Au2MnRhS4 (P2)

Au2MnRhS4 was built from AuCoS2 (P2/c) by replacing Co by Rh, then making a 1 + 1 superlattice of Rh and Mn (010) planes (on the ordered crystal's own axes).

PBEsol: plane-wave DFT (our DFT code), gave the structure
MACE-MPA-0: machine-learned potential, relaxed for itself
r2SCAN: meta-GGA DFT (GPAW), at the PBEsol geometry

Computing times, on virtual CPUs of a shared AMD EPYC server
Method | k-points | One run
PBEsol (our DFT code) | 10×6×5 | 3 min on 1 CPU
r2SCAN (GPAW) | 10×6×5 | not given
HISS (our DFT code) | 10×6×5 | 2.1 min on 16 CPUs
HSE06 (our DFT code) | 10×6×5 | 2.5 min on 12 CPUs
HSE06 (VASP) | 6×3×3 | not given
MACE-MPA-0 | n/a | under 1 s on 1 CPU
PBEsol+DMFT (w2dynamics) | 10×6×6 | not given
One run is the wall time to compute the 8-atom cell from scratch, at fixed geometry with those k-points, plus any analysis of its bands, orbitals and charges, which differs between methods. DMFT's k-points and times are for primitive cells, which can have fewer atoms, and one run covers its bands and all the iterations of its loop.

The formation energy's elemental references include antiferromagnetic fcc Mn and the S8 molecule. The density of states is a broadened average over interpolated bands, and can be 20% or more from the value at the Fermi level itself. Bulk Au2MnRhS4 (1 + 1 superlattice) was computed with parallel spins. At its relaxed geometry under PBEsol, the lower of two antiparallel starts ends about 20 meV per magnetic atom higher, and no other order was tried. A review of the runs doubts the band gap, density of states and formation energy from HISS (our DFT code) and HSE06 (our DFT code), as the cell may not be fully relaxed. A review of the runs doubts the band gap and density of states from HISS (our DFT code) and HSE06 (our DFT code), as the run may have ended in a false, metastable or unconverged electronic or spin state.

The crystal is monoclinic (P2). Its primitive cell in POSCAR format:
Au2MnRhS4
1.0
0 0 3.4017
5.9629 0.028 0
-0.9566 6.8292 0
S Mn Rh Au
4 1 1 2
Direct
0.2794 0.0445 0.8219
0.7219 0.9422 0.1785
0.2794 0.4555 0.1781
0.7219 0.5578 0.8215
0.2347 0.75 0
0.7663 0.25 0
0.4983 0.0004 0.5001
0.4983 0.4996 0.4999

Property | Method and value
Formation energy (eV/atom) | PBEsol gives −0.372, MACE-MPA-0 gives −0.335
Spin moment per atom (μB) | PBEsol gives 0.25, r2SCAN gives 0.47
Volume per atom (Å³) | PBEsol gives 17.33, MACE-MPA-0 gives 18.79
Bulk modulus (GPa) | MACE-MPA-0 gives 63
Density of states within 0.4 eV of E_F (states/eV per atom) | PBEsol gives 0.41, r2SCAN gives 0.38

It has no band gap in PBEsol, and the states at the Fermi level are mainly Mn d. Dynamical mean-field theory (PBEsol+DMFT in w2dynamics; U = 6 eV and J = 0.76 eV on Mn d; U = 4.5 eV and J = 0.67 eV on Rh d; a static U of 3 eV on S p) describes the paramagnet at 600 K. Such results depend on U and J, and some true Mott insulators stay metals. The paramagnet is a metal whose carriers scatter strongly off the large moments of Mn, so no mass enhancement is given. It has unscreened d moments of up to 2.3 μB.

At 0 K, MACE-MPA-0 finds no imaginary vibration in a supercell of 32 atoms.